Relaxed structures: Zr2PbO3

Hydrostatic pressure was applied to Zr2PbO3. The atoms and the lattice relaxed at each pressure.

Zr2PbO3 (P-6m2), unstable to distortion according to a learned potential, relaxed in PBEsol (GPAW):
{"group": "P-6m2", "cell": {"a": 3.131, "c": 10.109}, "sites": [["O", "1b", 0, 0, 0.5], ["O", "2g", 0, 0, 0.2378], ["Pb", "1e", "2/3", "1/3", 0], ["Zr", "2i", "2/3", "1/3", 0.3525]]}

Zr2PbO3 (P-6m2), at 3 GPa, relaxed in PBEsol (GPAW):
{"group": "P-6m2", "cell": {"a": 3.108, "c": 9.914}, "sites": [["O", "1b", 0, 0, 0.5], ["O", "2g", 0, 0, 0.2315], ["Pb", "1e", "2/3", "1/3", 0], ["Zr", "2i", "2/3", "1/3", 0.3507]]}

Zr2PbO3 (P-6m2), at 6 GPa, relaxed in PBEsol (GPAW):
{"group": "P-6m2", "cell": {"a": 3.088, "c": 9.785}, "sites": [["O", "1b", 0, 0, 0.5], ["O", "2g", 0, 0, 0.2273], ["Pb", "1e", "2/3", "1/3", 0], ["Zr", "2i", "2/3", "1/3", 0.3495]]}

Zr2PbO3 (P-6m2), at 9 GPa, relaxed in PBEsol (GPAW):
{"group": "P-6m2", "cell": {"a": 3.071, "c": 9.681}, "sites": [["O", "1b", 0, 0, 0.5], ["O", "2g", 0, 0, 0.2238], ["Pb", "1e", "2/3", "1/3", 0], ["Zr", "2i", "2/3", "1/3", 0.3485]]}
